SbAlNP (R3m)

SbAlNP was modelled from GaAlNP (R3m; itself made from GaP by substitution) by replacing Ga by Sb.

How was it computed?
The geometry is from PBE (VASP, 520 eV cutoff) under symmetry constraints. Values from the machine-learned potential PET-MAD-S 1.6 and r2SCAN (VASP) follow a separate relaxation.

Computing times, on virtual CPUs of a shared server
Method | k-points | One run
PBE (VASP) | 12×12×12 | 1.8 min on 1 CPU
r2SCAN (VASP) | 12×12×12 | 2.4 min on 2 CPUs
PET-MAD-S 1.6 | n/a | under 1 s on 1 CPU
One run is the wall time to compute the 4-atom cell from scratch, at fixed geometry with those k-points, plus any analysis of its bands, orbitals and charges, which differs between methods.

A machine-learned potential finds that this structure, once disturbed, distorts and gains at least 83 meV per atom. The formation energy's elemental references include orthorhombic P.

Where are the atoms?
Trigonal, R3m (No. 160, hexagonal axes), with a = 3.976 Å, c = 16.515 Å
N 3a (0, 0, 0.3710)
Al 3a (0, 0, 0.4873)
P 3a (0, 0, 0.8682)
Sb 3a (0, 0, 0.0235)

Al has 1 N at 1.92 and 3 P at 2.43 Å; Sb has 3 N at 2.31 and 1 P at 2.56 Å.

What does the calculation predict?
Band gap (eV): PBE gives 0.00, r2SCAN gives 0.23
Formation energy (eV/atom): PBE gives −0.023, PET-MAD-S 1.6 gives −0.009, r2SCAN gives −0.077
Volume per atom (Å³): PBE gives 18.84, PET-MAD-S 1.6 gives 18.71, r2SCAN gives 18.39
Bulk modulus (GPa): PET-MAD-S 1.6 gives 79
Shear modulus (GPa): PET-MAD-S 1.6 gives 24
Highest TO phonon at Γ (cm⁻¹): PBE gives 582, PET-MAD-S 1.6 gives 593

It has no band gap in PBE.

What is known of its stability?
At 0 K, PBE finds no imaginary vibration at the zone centre, though PET-MAD-S 1.6 finds it unstable, with imaginary vibration in a supercell of 32 atoms (down to 260i cm⁻¹).